Relaxed structures: CoZnO2

Biaxial strain was applied to CoZnO2 in the (0001) plane. Positive strain is tensile. The atoms and the rest of the lattice relaxed, so that the only stress is the imposed one.

CoZnO2 (P3m1), spin-polarized, not the ground state, relaxed in PBE (Quantum ESPRESSO):
{"group": "P3m1", "cell": {"a": 3.241, "c": 5.31}, "sites": [["Co", "1a", 0, 0, 0.5024], ["O", "1a", 0, 0, 0.8759], ["O", "1c", "2/3", "1/3", 0.3801], ["Zn", "1c", "2/3", "1/3", 0.0022]]}

CoZnO2 (P3m1), -0.75% biaxial strain in the (0001) plane, spin-polarized, not the ground state, relaxed in PBE (Quantum ESPRESSO):
{"group": "P3m1", "cell": {"a": 3.216, "c": 5.348}, "sites": [["Co", "1a", 0, 0, 0.5039], ["O", "1a", 0, 0, 0.8743], ["O", "1c", "2/3", "1/3", 0.3785], ["Zn", "1c", "2/3", "1/3", 0.0039]]}

CoZnO2 (P3m1), +0.75% biaxial strain in the (0001) plane, spin-polarized, not the ground state, relaxed in PBE (Quantum ESPRESSO):
{"group": "P3m1", "cell": {"a": 3.265, "c": 5.274}, "sites": [["Co", "1a", 0, 0, 0.5009], ["O", "1a", 0, 0, 0.8774], ["O", "1c", "2/3", "1/3", 0.3816], ["Zn", "1c", "2/3", "1/3", 0.0007]]}

CoZnO2 (P3m1), +1.5% biaxial strain in the (0001) plane, spin-polarized, not the ground state, relaxed in PBE (Quantum ESPRESSO):
{"group": "P3m1", "cell": {"a": 3.289, "c": 5.238}, "sites": [["Co", "1a", 0, 0, 0.4995], ["O", "1a", 0, 0, 0.8789], ["O", "1c", "2/3", "1/3", 0.3831], ["Zn", "1c", "2/3", "1/3", 0.9991]]}

CoZnO2 (P3m1), +1.5% biaxial strain in the (0001) plane, other dimensions held, spin-polarized, not the ground state, relaxed in PBE (Quantum ESPRESSO):
{"group": "P3m1", "cell": {"a": 3.289, "c": 5.31}, "sites": [["Co", "1a", 0, 0, 0.501], ["O", "1a", 0, 0, 0.8773], ["O", "1c", "2/3", "1/3", 0.3817], ["Zn", "1c", "2/3", "1/3", 0.0006]]}
